Relaxed structures: Cu

The crystal structure of Cu was changed from I4/mmm to hcp, fcc or Cmcm. The composition was held, and the atoms and the lattice relaxed within each structure's symmetry.

Cu (Cmcm), unstable to distortion according to a learned potential, relaxed in PBEsol (VASP):
{"group": "Cmcm", "cell": {"a": 2.431, "b": 7.926, "c": 2.473}, "sites": [["Cu", "4c", 0, 0.1339, 0.75]]}
